Relaxed structures: Al2BN3

One point defect at a time was put into a sheet of Al2BN3: B vacancy; Al vacancy; N vacancy. The perfect cell has 24 atoms. Its lattice was held, and the atoms relaxed.

A neutral B vacancy in a sheet of Al2BN3, 24-atom cell, spin-polarized, relaxed in PBEsol (Quantum ESPRESSO):
23
Lattice="0 10.0925 0 -8.7403 -5.0462 0 0 0 13" pbc="T T F"
N -1.392 9.283 5.834
Al -2.916 0.011 6.274
Al -1.449 7.555 6.275
N -4.371 -1.05 6.408
N -3.095 6.825 6.41
Al -5.823 0.004 6.514
N -5.656 1.797 6.53
N -3.12 1.789 6.49
B -4.385 2.528 6.534
Al -2.906 5.041 6.521
N -0.01 6.491 6.486
B -4.352 7.578 6.454
N -5.615 -3.242 6.569
Al -7.257 -2.525 6.643
N -7.463 -0.734 6.597
Al -7.313 2.519 6.557
Al -1.471 2.496 6.61
N -4.369 3.993 6.573
N -1.27 4.292 6.568
B -0.001 5.027 6.556
Al -5.816 5.07 6.594
N -7.446 4.314 6.653
N -8.724 -3.544 6.788

A neutral Al vacancy in a sheet of Al2BN3, 24-atom cell, spin-polarized, relaxed in PBEsol (Quantum ESPRESSO):
23
Lattice="0 10.0925 0 -8.7403 -5.0462 0 0 0 13" pbc="T T F"
B -8.671 -5.002 6.5
N -8.7 -3.558 6.5
Al -7.268 -2.478 6.5
N -4.529 -1.201 6.5
N -7.448 -0.694 6.5
Al -5.793 0.043 6.5
N -5.679 1.814 6.5
N -3.146 1.999 6.5
Al -7.33 2.514 6.5
Al -1.436 2.472 6.5
B -4.443 2.56 6.5
N -4.375 4.022 6.5
N -7.44 4.301 6.5
N -1.247 4.274 6.5
Al -5.827 5.046 6.5
Al -2.882 5.01 6.5
B 0 5.046 6.5
N -0.045 6.513 6.5
N -5.666 6.816 6.5
N -3.102 6.79 6.5
B -4.366 7.487 6.5
Al -1.511 7.577 6.5
N -1.066 9.294 6.5

A neutral N vacancy in a sheet of Al2BN3, 24-atom cell, spin-polarized, relaxed in PBEsol (Quantum ESPRESSO):
23
Lattice="0 10.0925 0 -8.7403 -5.0462 0 0 0 13" pbc="T T F"
N -5.74 -3.222 6.5
Al -7.448 -2.522 6.5
B -4.433 -2.516 6.5
N -4.366 -1.052 6.5
N -7.474 -0.696 6.5
N -1.29 -0.737 6.5
Al -5.826 -0.01 6.5
Al -2.929 0.029 6.5
N -5.574 1.777 6.5
N -3 1.825 6.5
Al -7.234 2.489 6.5
B -4.308 2.53 6.5
Al -1.292 2.524 6.5
N -4.374 3.994 6.5
N -7.45 4.309 6.5
N -1.266 4.35 6.5
Al -2.915 5.036 6.5
Al -5.812 5.075 6.5
B 0 5.079 6.5
N 0 6.551 6.5
N -3.166 6.823 6.5
Al -1.506 7.535 6.5
B 0 9.918 6.5
